Relaxed structures from a DFT study of Cd on Pb's site in PbZrO3 (Pbam)

They can include metastable forms and reference structures, such as a clean host or a free molecule. Learned potentials proposed many of the starting structures, and made any amorphous part.

A periodic cell (CdO48Pb15Zr16), relaxed in r2SCAN:
80
Lattice="-5.9157 0 8.2202 5.9157 0 8.2202 0 11.8259 0" pbc="T T T"
O 0.046 2.952 1.669
O -0.275 9.11 1.87
Zr -1.492 1.492 2.083
Zr 1.442 4.396 2.079
Zr -1.4 7.356 2.053
O 0.108 5.988 2.245
O 0.206 0.206 2.553
Pb 1.771 7.407 4.003
Pb -1.154 10.364 4.028
O -1.429 1.876 4.122
O 1.62 3.765 4.106
O -1.638 7.752 4.101
O 1.322 9.954 4.094
Pb -1.807 4.43 4.215
Cd 1.061 1.508 4.331
O 2.895 5.919 5.726
O -3.006 5.955 5.81
O -0.062 11.813 5.765
O 2.751 0.197 5.854
O -0.061 5.839 5.971
O -3.064 0.081 6.052
Zr 1.512 10.37 6.123
Zr -1.552 1.447 6.17
Zr 4.344 1.435 6.16
Zr 1.425 4.439 6.168
Zr -1.421 7.389 6.151
Zr -4.404 10.342 6.157
O 0.207 2.78 6.408
O -2.737 3.142 6.391
O 3.215 3.15 6.402
O -3.086 8.793 6.436
O 2.829 8.814 6.413
O -0.141 8.976 6.389
O -1.178 1.113 8.219
O 4.709 1.092 8.208
Pb -4.722 1.535 8.218
Pb 1.206 1.551 8.245
Pb -1.747 4.362 8.234
O -4.158 4.774 8.231
O 1.745 4.759 8.199
O -1.771 7.072 8.223
O 4.138 7.093 8.216
Pb -4.162 7.457 8.194
Pb 1.748 7.464 8.208
Pb -1.208 10.307 8.209
Pb 4.693 10.27 8.188
O -4.755 10.673 8.241
O 1.208 10.662 8.204
Pb 4.195 4.357 8.27
O -2.858 2.989 9.946
O 0.105 2.901 9.978
O 3.068 3.012 9.986
O -3.217 8.685 10.08
O 2.709 8.669 10.071
O -0.246 9.065 10.093
Zr -1.517 1.48 10.279
Zr 1.433 4.44 10.279
Zr -1.422 7.359 10.274
Zr -4.367 10.418 10.289
Zr 1.572 10.398 10.26
O 0.086 5.998 10.42
O -2.778 11.68 10.408
O 3.135 11.698 10.394
O 0.102 0.065 10.621
O 3.011 5.877 10.615
O -2.913 5.837 10.683
Pb 1.8 7.402 12.23
Pb -1.154 10.348 12.185
O -1.324 1.831 12.325
O 1.622 4.082 12.332
O -1.63 7.763 12.317
O 1.364 10.011 12.32
Pb -1.769 4.427 12.436
Pb 1.161 1.478 12.455
O -0.065 11.784 14.032
O -0.103 5.832 14.226
Zr 1.41 4.475 14.4
Zr -1.444 7.393 14.356
O 0.223 2.778 14.586
O -0.119 8.924 14.642

A periodic cell (CdO48Pb15Zr16, charge -1, atomic moments summing to 0.6 μB), relaxed in r2SCAN:
80
Lattice="-5.9157 0 8.2202 5.9157 0 8.2202 0 11.8259 0" pbc="T T T"
O 0.139 2.882 1.745
O -0.179 9.015 1.829
Zr 1.428 4.45 2.046
Zr -1.408 7.406 2.043
O 0.024 5.94 2.19
O 0.037 0.023 2.391
Cd 1.207 1.512 4.022
O -1.42 1.828 4.098
O 1.625 4.063 4.101
Pb -1.808 4.483 4.075
Pb 1.808 7.414 4.125
O -1.624 7.756 4.099
O 1.344 9.984 4.099
Pb -1.105 10.411 4.111
O 0.029 0.02 5.828
O -2.909 5.881 5.774
O 3.007 5.881 5.77
O 0.052 5.959 6.011
Zr -1.494 1.481 6.134
Zr 4.369 1.472 6.135
Zr 1.431 4.44 6.146
Zr 1.549 10.392 6.141
O 3.104 11.699 6.118
O -2.903 11.797 6.051
Zr -1.405 7.4 6.156
Zr -4.366 10.374 6.158
O -2.814 3.056 6.447
O 3.117 3.067 6.448
O -3.165 8.707 6.365
O 2.725 8.688 6.358
O -0.19 9.026 6.358
O 0.101 2.922 6.507
O -1.165 1.112 8.23
O 4.756 1.124 8.191
Pb -4.704 1.564 8.184
Pb 1.202 1.554 8.225
Pb -1.735 4.352 8.192
Pb 4.173 4.37 8.218
O -4.148 4.816 8.211
O 1.783 4.824 8.21
O -1.774 7.093 8.211
O 4.134 7.085 8.209
Pb 1.741 7.449 8.193
Pb -4.17 7.456 8.216
Pb -1.214 10.355 8.209
Pb 4.7 10.363 8.205
O 1.189 10.639 8.211
O -4.727 10.657 8.208
O 0.162 2.866 9.987
O -2.79 3.067 9.979
O 3.117 3.07 9.986
O -3.176 8.698 10.05
O 2.749 8.706 10.059
O -0.212 9.049 10.086
Zr -1.541 1.466 10.284
Zr 4.416 1.481 10.274
Zr 1.427 4.464 10.263
Zr -1.424 7.398 10.264
Zr -4.368 10.379 10.273
Zr 1.554 10.374 10.26
O -2.831 11.714 10.322
O 0.028 5.953 10.416
O 3.014 11.798 10.364
O 0.075 0.053 10.629
O 2.991 5.895 10.65
O -2.923 5.889 10.65
Pb 1.176 1.456 12.334
O -1.259 1.837 12.32
O 1.638 4.078 12.319
Pb -1.813 4.486 12.316
Pb 1.831 7.416 12.321
O -1.63 7.763 12.322
O 1.357 10.011 12.319
Pb -1.124 10.34 12.314
O 0.07 0.052 14.015
O 0.031 5.958 14.228
Zr 1.429 4.465 14.376
Zr -1.421 7.4 14.378
O 0.162 2.863 14.636
O -0.214 9.05 14.568

A periodic cell (CdO96Pb31Zr32), relaxed in r2SCAN:
160
Lattice="0 11.8259 -8.2202 0 -11.8259 -8.2202 -11.8314 0 -8.2202" pbc="T T T"
Zr -10.285 -1.427 -22.58
O -8.811 -0.026 -22.444
O -11.721 0.131 -22.146
O -10.493 -1.874 -20.551
Cd -10.872 1.606 -20.551
O -10.202 3.771 -20.551
O -11.72 0.132 -18.956
O -5.885 0.012 -18.884
O -8.81 -0.028 -18.66
O -11.789 5.913 -18.704
O -11.815 -5.885 -18.649
Zr -10.41 -7.372 -18.495
Zr -10.286 -1.427 -18.522
Zr -7.443 1.472 -18.502
Zr -10.389 4.42 -18.503
O -9.077 -3.091 -18.259
O -6.112 -2.812 -18.252
O -11.644 -8.999 -18.235
O -5.722 2.828 -18.246
O -11.7 2.875 -18.19
O -8.695 3.065 -18.194
Pb -7.654 -7.451 -16.456
Pb -10.094 -4.37 -16.46
O -10.658 -1.146 -16.453
Pb -10.622 1.534 -16.463
O -10.057 4.781 -16.454
Pb -10.621 -10.293 -16.421
O -10.057 -7.046 -16.428
O -7.714 -4.777 -16.432
Pb -7.127 -1.521 -16.448
O -4.732 -1.149 -16.443
O -7.077 1.124 -16.439
O -1.174 1.097 -16.442
Pb -4.696 1.53 -16.445
Pb -7.655 4.375 -16.428
O -7.714 7.05 -16.45
Pb -10.094 7.456 -16.419
O -11.697 -8.953 -14.692
O -8.69 -8.757 -14.685
O -2.784 3.079 -14.667
O -9.086 -3.125 -14.619
O -3.16 -3.11 -14.634
O -6.113 -2.822 -14.618
O -0.227 -2.748 -14.588
O -11.641 2.826 -14.647
O -5.725 2.825 -14.635
O -8.683 3.09 -14.632
O -9.074 8.737 -14.623
Zr -7.442 -10.354 -14.38
Zr -10.388 -7.406 -14.379
Zr -4.486 -7.374 -14.386
Zr -7.342 -4.445 -14.377
Zr -10.29 -1.464 -14.391
Zr -4.368 -1.47 -14.387
Zr -7.442 1.463 -14.385
Zr -1.532 1.475 -14.382
Zr -10.409 4.454 -14.387
Zr -4.491 4.45 -14.389
Zr -7.338 7.384 -14.384
O -2.905 -0.041 -14.251
O -11.79 -5.915 -14.179
O -5.92 -5.916 -14.217
O -8.853 -0.015 -14.243
O -11.815 5.94 -14.233
O -5.91 5.92 -14.24
O -2.942 -5.909 -14.006
O -11.814 0.005 -14.004
O -5.891 0.007 -14.007
O -8.864 5.907 -14.015
O -2.938 5.901 -14.022
O -8.866 -5.963 -13.935
Pb -4.739 -10.366 -12.331
O -7.238 -9.99 -12.331
O -4.27 -7.741 -12.331
Pb -7.666 -7.375 -12.333
Pb -1.799 -7.375 -12.331
Pb -10.045 -4.415 -12.33
Pb -4.114 -4.442 -12.33
O -7.547 -4.065 -12.331
O -1.634 -4.054 -12.331
O -10.484 -1.824 -12.33
O -4.576 -1.838 -12.331
Pb -7.059 -1.472 -12.331
Pb -1.125 -1.451 -12.331
Pb -10.668 1.467 -12.331
Pb -4.747 1.474 -12.331
O -7.232 1.833 -12.331
O -1.444 1.885 -12.331
O -10.206 4.08 -12.331
O -4.273 4.079 -12.331
Pb -7.719 4.448 -12.331
Pb -1.798 4.449 -12.332
Pb -10.035 7.395 -12.331
Pb -4.099 7.392 -12.33
O -7.548 7.745 -12.331
O -4.576 9.975 -12.33
Pb -7.077 10.371 -12.33
O -8.864 -5.965 -10.726
O -2.941 -5.91 -10.656
O -11.814 0.006 -10.657
O -5.891 0.007 -10.654
O -8.864 5.906 -10.647
O -2.936 5.899 -10.639
O -5.918 -5.913 -10.443
O -8.854 -0.015 -10.418
O -2.907 -0.041 -10.412
O -5.91 5.921 -10.422
Zr -1.527 -10.36 -10.275
Zr -4.487 -7.375 -10.275
Zr -7.342 -4.446 -10.284
Zr -1.419 -4.427 -10.28
Zr -10.291 -1.464 -10.27
Zr -4.369 -1.47 -10.275
Zr -7.443 1.463 -10.277
Zr -1.533 1.475 -10.281
Zr -4.491 4.45 -10.273
Zr -7.338 7.383 -10.277
Zr -1.4 7.365 -10.284
Zr -4.374 10.354 -10.282
O -0.229 -2.747 -10.073
O -0.192 9.014 -10.051
O -2.765 -8.738 -10.021
O -9.089 -3.127 -10.043
O -3.162 -3.111 -10.029
O -6.115 -2.821 -10.043
O -5.727 2.826 -10.027
O -8.685 3.088 -10.029
O -2.787 3.077 -9.994
O -3.145 8.718 -10.047
Pb -1.731 -7.45 -8.215
O -4.14 -7.037 -8.225
O -1.751 -4.749 -8.217
Pb -4.162 -4.386 -8.21
Pb -7.128 -1.521 -8.213
Pb -1.228 -1.536 -8.196
O -10.659 -1.146 -8.208
O -4.732 -1.149 -8.219
O -7.077 1.125 -8.223
O -1.175 1.097 -8.22
Pb -4.696 1.531 -8.218
Pb -1.731 4.375 -8.228
O -4.14 4.788 -8.217
O -1.751 7.076 -8.224
Pb -4.162 7.44 -8.231
Pb -1.229 10.29 -8.244
O -3.142 -3.105 -6.396
O -6.109 -2.813 -6.41
O -0.189 -2.813 -6.391
O -5.719 2.826 -6.415
O -2.762 3.091 -6.419
Zr -1.399 -4.461 -6.157
Zr -4.373 -1.471 -6.159
Zr -1.527 1.466 -6.167
Zr -1.419 7.399 -6.161
O -2.94 -0.011 -6.004
O -5.886 0.012 -5.776
O -1.629 -4.08 -4.111
Pb -1.147 -1.471 -4.111
O -1.313 1.836 -4.111
O -2.94 -0.013 -2.216

A periodic cell (CdO96Pb31Zr32, charge -2), relaxed in r2SCAN:
160
Lattice="0 11.8259 -8.2202 0 -11.8259 -8.2202 -11.8314 0 -8.2202" pbc="T T T"
O -10.51 -1.829 -20.551
Cd -10.274 1.469 -20.551
O -10.238 4.232 -20.551
O -5.841 0.064 -18.85
O -11.825 5.935 -18.602
Zr -10.404 -7.368 -18.497
Zr -10.28 -1.441 -18.502
Zr -7.479 1.469 -18.538
Zr -10.427 4.434 -18.502
O -8.661 -0.212 -18.401
O -9.113 -3.14 -18.279
O -6.163 -2.755 -18.316
O -11.645 -8.993 -18.237
O -5.778 2.858 -18.201
O -8.701 3.091 -18.202
O -11.727 2.895 -18.134
Pb -10.642 -10.278 -16.456
Pb -7.192 -1.439 -16.499
O -1.196 1.139 -16.471
Pb -4.715 1.534 -16.453
Pb -7.664 4.38 -16.459
Pb -7.664 -7.446 -16.423
O -10.053 -7.015 -16.449
O -7.679 -4.74 -16.45
Pb -10.113 -4.37 -16.44
O -10.638 -1.182 -16.429
O -4.745 -1.162 -16.449
O -7.085 1.138 -16.45
Pb -10.642 1.548 -16.425
O -10.053 4.81 -16.432
O -7.68 7.085 -16.431
Pb -10.113 7.456 -16.44
O -11.726 -8.931 -14.748
O -8.698 -8.732 -14.679
O -8.7 3.079 -14.656
O -2.783 3.09 -14.669
O -9.066 -3.097 -14.624
O -3.126 -3.072 -14.628
O -11.642 2.832 -14.643
O -5.733 2.831 -14.633
O -9.111 8.687 -14.603
O -6.081 -2.818 -14.549
Zr -10.427 -7.392 -14.379
Zr -4.514 -7.378 -14.385
Zr -7.335 -4.416 -14.395
Zr -10.297 -1.471 -14.378
Zr -4.38 -1.448 -14.393
Zr -7.449 1.469 -14.381
Zr -1.496 1.474 -14.353
Zr -4.489 4.445 -14.391
Zr -10.403 4.458 -14.384
Zr -7.343 7.391 -14.391
Zr -10.279 10.385 -14.379
Zr -7.479 -10.357 -14.343
O -11.825 -5.892 -14.279
O -8.864 -0.008 -14.252
O -2.992 0.048 -14.284
O -5.931 -5.912 -14.222
O -0.098 -0.116 -14.179
O -5.893 5.945 -14.213
O -8.861 -5.915 -14.033
O -2.977 -5.901 -13.996
O -11.803 0.023 -13.998
O -5.914 0.012 -14.006
O -8.845 5.895 -13.99
O -2.941 5.893 -13.986
Pb -4.728 -10.38 -12.331
O -7.081 -9.971 -12.33
O -4.316 -7.742 -12.33
Pb -1.824 -7.363 -12.331
Pb -7.719 -7.295 -12.331
Pb -10.035 -4.491 -12.331
Pb -4.118 -4.418 -12.33
O -7.577 -4.102 -12.33
O -1.633 -4.055 -12.331
O -10.501 -1.841 -12.33
O -4.542 -1.786 -12.33
Pb -7.04 -1.483 -12.33
Pb -1.128 -1.392 -12.33
Pb -4.702 1.448 -12.331
Pb -10.668 1.467 -12.331
O -7.267 1.836 -12.33
O -1.512 1.777 -12.33
O -10.188 4.07 -12.33
O -4.268 4.055 -12.331
Pb -1.815 4.436 -12.332
Pb -7.711 4.459 -12.332
Pb -10.035 7.429 -12.329
Pb -4.109 7.382 -12.33
O -7.56 7.778 -12.33
O -4.592 10.005 -12.33
Pb -7.037 10.293 -12.329
O -2.977 -5.902 -10.666
O -11.803 0.024 -10.663
O -5.914 0.013 -10.654
O -8.844 5.894 -10.671
O -2.94 5.891 -10.676
O -8.861 -5.916 -10.628
O -0.098 -0.116 -10.482
O -5.931 -5.911 -10.44
O -0.007 -5.92 -10.444
O -8.864 -0.009 -10.409
O -2.991 0.046 -10.377
O -5.891 5.947 -10.449
Zr -1.54 -10.363 -10.282
Zr -4.514 -7.378 -10.276
Zr -7.336 -4.416 -10.265
Zr -1.417 -4.439 -10.282
Zr -10.298 -1.471 -10.283
Zr -4.381 -1.448 -10.267
Zr -7.45 1.469 -10.28
Zr -1.497 1.474 -10.307
Zr -4.489 4.445 -10.27
Zr -7.344 7.391 -10.27
Zr -1.424 7.394 -10.268
Zr -4.374 10.368 -10.27
O -6.084 -2.816 -10.112
O -3.191 8.693 -10.052
O -0.211 9.026 -10.058
O -2.793 -8.743 -10.04
O -9.069 -3.099 -10.037
O -3.129 -3.074 -10.033
O -0.14 -2.881 -10.013
O -5.736 2.832 -10.028
O -8.703 3.077 -10.004
O -2.785 3.088 -9.991
Pb -1.188 -1.465 -8.307
Pb -1.73 -7.472 -8.205
O -4.155 -7.022 -8.221
O -1.8 -4.771 -8.223
Pb -4.165 -4.373 -8.242
Pb -7.192 -1.439 -8.161
O -10.639 -1.183 -8.232
O -4.745 -1.161 -8.212
O -7.085 1.139 -8.211
O -1.195 1.139 -8.19
Pb -4.714 1.534 -8.209
Pb -1.73 4.355 -8.237
O -4.156 4.804 -8.22
O -1.8 7.055 -8.217
Pb -4.165 7.452 -8.197
Pb -1.188 10.361 -8.132
O -5.775 2.856 -6.458
O -3.187 -3.13 -6.39
O -0.207 -2.802 -6.383
O -2.789 3.086 -6.399
O -0.138 8.944 -6.428
O -6.16 -2.756 -6.345
O -8.661 -0.211 -6.261
Zr -1.423 -4.432 -6.173
Zr -4.374 -1.457 -6.171
Zr -1.54 1.463 -6.159
Zr -1.417 7.388 -6.159
O -2.906 -0.047 -6
O -0.008 5.904 -5.996
O -5.841 0.064 -5.811
O -1.633 -4.078 -4.11
Pb -1.152 -1.484 -4.109
O -1.295 1.859 -4.11
O -2.905 -0.049 -2.221

A periodic cell (CdO96Pb31Zr32, charge -1, atomic moments summing to 0.6 μB), relaxed in r2SCAN:
160
Lattice="0 11.8259 -8.2202 0 -11.8259 -8.2202 -11.8314 0 -8.2202" pbc="T T T"
O -11.816 -0.003 -22.259
O -10.49 -1.859 -20.55
Cd -10.658 1.472 -20.551
O -10.212 4.07 -20.55
O -5.878 0.012 -18.876
O -11.815 -0.002 -18.843
O -11.823 -5.917 -18.654
O -11.812 5.915 -18.645
Zr -10.403 -7.385 -18.496
Zr -10.282 -1.46 -18.504
O -8.759 -0.111 -18.548
Zr -7.458 1.461 -18.51
Zr -10.41 4.421 -18.503
O -9.087 -3.135 -18.258
O -6.124 -2.809 -18.265
O -11.635 -9.014 -18.237
O -5.73 2.82 -18.239
O -11.7 2.868 -18.163
O -8.683 3.084 -18.225
Pb -7.145 -1.513 -16.459
O -1.177 1.105 -16.454
Pb -10.625 -10.304 -16.433
Pb -7.656 -7.451 -16.44
O -10.04 -7.044 -16.444
O -7.692 -4.779 -16.44
Pb -10.093 -4.392 -16.44
O -10.651 -1.17 -16.437
O -4.735 -1.154 -16.445
O -7.078 1.131 -16.442
Pb -10.625 1.522 -16.449
Pb -4.698 1.524 -16.445
Pb -7.656 4.375 -16.442
O -10.04 4.782 -16.437
O -7.692 7.047 -16.44
Pb -10.092 7.434 -16.439
O -11.698 -8.959 -14.718
O -8.679 -8.739 -14.655
O -2.773 3.082 -14.653
O -9.065 -3.113 -14.628
O -3.146 -3.106 -14.629
O -6.102 -2.826 -14.612
O -11.633 2.811 -14.644
O -5.719 2.811 -14.627
O -8.678 3.082 -14.635
O -9.084 8.693 -14.623
Zr -7.457 -10.365 -14.372
Zr -10.409 -7.406 -14.378
Zr -4.492 -7.388 -14.386
Zr -7.332 -4.449 -14.385
Zr -10.289 -1.479 -14.382
Zr -4.374 -1.473 -14.388
Zr -7.443 1.456 -14.384
Zr -1.512 1.46 -14.367
Zr -10.402 4.441 -14.385
Zr -4.487 4.438 -14.388
Zr -7.337 7.373 -14.383
Zr -10.282 10.366 -14.376
O -2.951 -0.01 -14.253
O -8.76 11.717 -14.334
O -11.812 -5.912 -14.236
O -5.913 -5.921 -14.23
O -8.86 -0.016 -14.24
O -11.823 5.907 -14.227
O -5.904 5.914 -14.229
O -8.862 -5.93 -14
O -2.956 -5.92 -14
O -11.811 -0.002 -13.998
O -5.905 -0.006 -14.006
O -8.857 5.892 -14
O -2.944 5.894 -14.006
Pb -4.748 -10.369 -12.331
O -7.183 -10.001 -12.33
O -4.283 -7.755 -12.33
Pb -7.726 -7.375 -12.332
Pb -1.805 -7.387 -12.331
Pb -10.027 -4.47 -12.33
Pb -4.111 -4.45 -12.33
O -7.547 -4.089 -12.33
O -1.633 -4.076 -12.33
O -10.492 -1.851 -12.33
O -4.574 -1.835 -12.33
Pb -7.055 -1.486 -12.33
Pb -1.121 -1.441 -12.33
Pb -10.666 1.456 -12.33
Pb -4.737 1.459 -12.331
O -7.242 1.824 -12.331
O -1.412 1.829 -12.33
O -10.197 4.061 -12.33
O -4.269 4.06 -12.33
Pb -7.714 4.435 -12.331
Pb -1.8 4.42 -12.331
Pb -10.031 7.383 -12.33
Pb -4.105 7.369 -12.33
O -7.549 7.749 -12.33
O -4.582 9.972 -12.33
Pb -7.062 10.348 -12.329
O -8.861 -5.931 -10.66
O -2.955 -5.921 -10.661
O -11.811 -0.001 -10.663
O -5.905 -0.005 -10.654
O -8.857 5.891 -10.661
O -2.943 5.893 -10.655
O -5.912 -5.92 -10.431
O -8.861 -0.016 -10.42
O -2.951 -0.011 -10.408
O -5.904 5.914 -10.432
Zr -1.529 -10.372 -10.278
Zr -4.492 -7.388 -10.274
Zr -1.417 -4.45 -10.279
Zr -7.332 -4.449 -10.276
Zr -10.29 -1.479 -10.278
Zr -4.375 -1.473 -10.272
Zr -7.444 1.456 -10.277
Zr -1.513 1.46 -10.294
Zr -4.488 4.438 -10.273
Zr -7.338 7.372 -10.277
Zr -1.415 7.369 -10.276
Zr -4.374 10.35 -10.279
O -2.766 -8.748 -10.03
O -9.068 -3.115 -10.033
O -3.149 -3.108 -10.032
O -6.104 -2.825 -10.048
O -0.187 -2.829 -10.039
O -5.722 2.812 -10.034
O -8.68 3.08 -10.025
O -2.776 3.08 -10.007
O -3.16 8.705 -10.038
O -0.198 9.008 -10.047
Pb -1.726 -7.468 -8.207
O -4.141 -7.052 -8.222
O -1.775 -4.775 -8.22
Pb -4.165 -4.393 -8.223
Pb -7.145 -1.513 -8.2
Pb -1.207 -1.527 -8.236
O -10.652 -1.17 -8.224
O -4.735 -1.153 -8.215
O -7.078 1.132 -8.219
O -1.177 1.105 -8.206
Pb -4.698 1.524 -8.217
Pb -1.726 4.357 -8.235
O -4.142 4.774 -8.219
O -1.775 7.051 -8.22
Pb -4.165 7.433 -8.216
Pb -1.207 10.298 -8.204
O -3.157 -3.119 -6.403
O -6.12 -2.811 -6.396
O -0.195 -2.819 -6.394
O -5.727 2.818 -6.421
O -2.763 3.081 -6.409
O -0.184 8.995 -6.402
Zr -1.414 -4.457 -6.164
Zr -4.373 -1.476 -6.161
Zr -1.528 1.454 -6.162
Zr -1.417 7.376 -6.161
O -2.932 -0.028 -6.005
O -5.879 0.011 -5.784
O -1.631 -4.089 -4.11
Pb -1.145 -1.486 -4.11
O -1.306 1.836 -4.11
O -2.932 -0.03 -2.215

A periodic cell (CdO48Pb15Zr16), relaxed in r2SCAN:
80
Lattice="-5.9157 0 8.2202 5.9157 0 8.2202 0 11.8259 0" pbc="T T T"
O 0.086 2.923 1.694
O -0.248 9.088 1.87
Zr -1.391 7.367 2.04
Zr 1.452 4.411 2.051
O 0.098 5.966 2.236
O 0.185 0.167 2.511
Pb 1.796 7.419 4.032
Pb -1.119 10.379 4.048
O -1.436 1.868 4.102
O 1.643 3.767 4.094
O -1.63 7.739 4.094
O 1.356 9.949 4.094
Cd 0.978 1.598 4.217
Pb -1.799 4.467 4.152
O 0.08 0.081 5.705
O 2.95 5.866 5.715
O -2.94 5.895 5.795
O 2.959 0.014 5.986
O 0.004 5.889 5.963
O -2.935 11.796 6.04
Zr -1.405 7.39 6.147
Zr 1.545 10.37 6.126
Zr -1.538 1.445 6.157
Zr 4.388 1.434 6.155
Zr 1.439 4.438 6.162
Zr -4.375 10.338 6.153
O 0.168 2.832 6.418
O -2.769 3.076 6.427
O 3.171 3.075 6.422
O -3.132 8.715 6.39
O 2.784 8.737 6.388
O -0.184 9.027 6.357
O -1.148 1.081 8.203
O 4.76 1.075 8.207
Pb -4.697 1.538 8.219
Pb 1.227 1.541 8.212
Pb 4.193 4.342 8.24
Pb -1.736 4.354 8.208
O -4.143 4.783 8.222
O 1.761 4.774 8.191
O -1.765 7.073 8.215
O 4.148 7.075 8.206
Pb -4.16 7.448 8.2
Pb 1.76 7.452 8.203
Pb -1.214 10.3 8.23
Pb 4.699 10.282 8.178
O -4.735 10.645 8.225
O 1.191 10.644 8.2
O -2.82 2.999 9.942
O 0.146 2.865 9.98
O 3.089 3.009 9.952
O -3.197 8.673 10.071
O 2.728 8.659 10.059
O -0.222 9.035 10.084
Zr -1.505 1.459 10.262
Zr 4.418 1.475 10.28
Zr 1.445 4.436 10.266
Zr -1.412 7.354 10.271
Zr -4.356 10.4 10.286
Zr 1.574 10.369 10.254
O 0.067 5.954 10.411
O -2.789 11.692 10.384
O 3.111 11.707 10.378
O 0.107 0.042 10.626
O 3.027 5.858 10.619
O -2.907 5.828 10.688
O -1.309 1.812 12.315
O 1.64 4.063 12.322
Pb 1.825 7.41 12.269
O -1.625 7.754 12.313
O 1.374 9.985 12.312
Pb -1.128 10.335 12.252
Pb 1.179 1.451 12.378
Pb -1.768 4.426 12.376
O 0.034 11.821 14.013
O -0.033 5.872 14.219
Zr 1.428 4.457 14.382
Zr -1.43 7.375 14.356
O 0.202 2.811 14.618
O -0.16 8.964 14.592

A periodic cell (CdO96Pb31Zr32), relaxed in r2SCAN:
160
Lattice="0 11.8259 -8.2202 0 -11.8259 -8.2202 -11.8314 0 -8.2202" pbc="T T T"
Zr -10.282 -1.425 -22.577
O -8.787 -0.048 -22.453
O -11.694 0.146 -22.123
O -10.49 -1.883 -20.551
O -10.192 3.77 -20.556
Cd -10.857 1.595 -20.48
O -5.902 0 -18.88
O -11.767 0.085 -18.948
O -8.873 0.032 -18.695
O -11.807 5.888 -18.703
O -11.82 -5.898 -18.648
Zr -10.407 -7.373 -18.493
Zr -10.287 -1.435 -18.524
Zr -7.445 1.468 -18.504
Zr -10.385 4.42 -18.498
O -9.06 -3.076 -18.255
O -11.637 -9.005 -18.232
O -6.094 -2.828 -18.241
O -11.66 2.831 -18.228
O -5.708 2.82 -18.25
O -8.657 3.099 -18.219
Pb -7.656 -7.451 -16.452
Pb -10.091 -4.374 -16.461
O -10.65 -1.135 -16.452
Pb -10.615 1.529 -16.452
O -10.06 4.761 -16.456
Pb -10.613 -10.293 -16.422
O -10.051 -7.042 -16.429
O -7.709 -4.775 -16.431
Pb -7.113 -1.536 -16.44
O -4.726 -1.154 -16.441
O -7.088 1.128 -16.443
O -1.166 1.084 -16.439
Pb -4.696 1.535 -16.443
Pb -7.643 4.375 -16.423
O -7.71 7.045 -16.449
Pb -10.088 7.46 -16.42
O -11.708 -8.94 -14.716
O -8.698 -8.771 -14.696
O -2.792 3.063 -14.675
O -9.091 -3.133 -14.611
O -3.165 -3.121 -14.631
O -6.115 -2.819 -14.62
O -0.23 -2.742 -14.586
O -11.64 2.825 -14.636
O -5.732 2.831 -14.641
O -8.682 3.085 -14.627
O -9.076 8.729 -14.623
Zr -7.437 -10.355 -14.381
Zr -10.385 -7.412 -14.375
Zr -4.484 -7.378 -14.381
Zr -7.338 -4.454 -14.376
Zr -10.285 -1.464 -14.39
Zr -4.359 -1.465 -14.384
Zr -7.439 1.463 -14.386
Zr -1.518 1.481 -14.374
Zr -4.485 4.446 -14.386
Zr -10.407 4.45 -14.386
Zr -7.333 7.378 -14.386
O -2.881 -0.056 -14.25
O -11.778 -5.909 -14.179
O -5.904 -5.907 -14.222
O -8.841 -0.024 -14.239
O -11.806 5.945 -14.233
O -5.901 5.923 -14.237
O -2.934 -5.917 -14.005
O -11.808 0.006 -14.004
O -5.878 0.012 -14.015
O -8.859 5.902 -14.017
O -2.93 5.894 -14.024
O -8.859 -5.966 -13.941
Pb -10.043 -4.418 -12.353
Pb -7.071 10.368 -12.352
Pb -4.739 -10.365 -12.32
O -7.228 -9.987 -12.336
O -4.269 -7.745 -12.328
Pb -7.667 -7.386 -12.308
Pb -1.795 -7.375 -12.322
Pb -4.108 -4.446 -12.336
O -7.546 -4.063 -12.331
O -1.631 -4.062 -12.33
O -10.481 -1.825 -12.33
O -4.572 -1.84 -12.332
Pb -7.054 -1.476 -12.341
Pb -1.133 -1.434 -12.344
Pb -10.667 1.467 -12.323
Pb -4.748 1.475 -12.318
O -7.226 1.832 -12.33
O -1.439 1.882 -12.327
O -10.202 4.08 -12.329
O -4.274 4.076 -12.329
Pb -7.719 4.447 -12.326
Pb -1.794 4.444 -12.31
Pb -10.033 7.393 -12.34
Pb -4.094 7.389 -12.336
O -7.545 7.742 -12.333
O -4.577 9.975 -12.332
O -8.878 -5.954 -10.729
O -2.945 -5.908 -10.653
O -11.818 -0.001 -10.656
O -5.897 0 -10.656
O -8.866 5.91 -10.642
O -2.943 5.906 -10.644
O -5.933 -5.929 -10.442
O -8.858 -0.01 -10.415
O -2.929 -0.024 -10.41
O -5.914 5.912 -10.42
Zr -1.526 -10.364 -10.268
Zr -4.483 -7.373 -10.271
Zr -7.343 -4.445 -10.285
Zr -1.414 -4.428 -10.28
Zr -10.29 -1.468 -10.269
Zr -4.372 -1.475 -10.274
Zr -7.441 1.461 -10.276
Zr -1.538 1.471 -10.275
Zr -4.489 4.45 -10.271
Zr -7.336 7.384 -10.278
Zr -1.396 7.366 -10.283
Zr -4.374 10.349 -10.284
O -0.208 -2.768 -10.055
O -2.759 -8.738 -10.014
O -9.074 -3.114 -10.027
O -3.151 -3.106 -10.027
O -6.108 -2.829 -10.047
O -5.714 2.815 -10.029
O -8.676 3.091 -10.028
O -2.766 3.095 -10.003
O -3.135 8.722 -10.047
O -0.181 9.005 -10.049
Pb -1.725 -7.455 -8.207
O -4.142 -7.037 -8.222
O -1.751 -4.752 -8.216
Pb -4.157 -4.389 -8.211
Pb -7.13 -1.52 -8.214
Pb -1.219 -1.542 -8.2
O -4.732 -1.152 -8.218
O -10.658 -1.147 -8.205
O -7.068 1.12 -8.224
O -1.169 1.112 -8.218
Pb -4.692 1.524 -8.214
Pb -1.734 4.383 -8.214
O -4.131 4.785 -8.215
O -1.749 7.068 -8.223
Pb -4.161 7.438 -8.233
Pb -1.23 10.296 -8.242
O -3.143 -3.113 -6.395
O -6.116 -2.805 -6.4
O -0.189 -2.812 -6.393
O -5.72 2.826 -6.419
O -2.761 3.089 -6.413
Zr -1.396 -4.466 -6.157
Zr -4.365 -1.472 -6.162
Zr -1.524 1.467 -6.161
Zr -1.415 7.399 -6.16
O -2.93 -0.017 -6.005
O -5.876 0.012 -5.776
O -1.625 -4.083 -4.111
Pb -1.141 -1.476 -4.115
O -1.311 1.832 -4.105
O -2.95 -0.005 -2.212
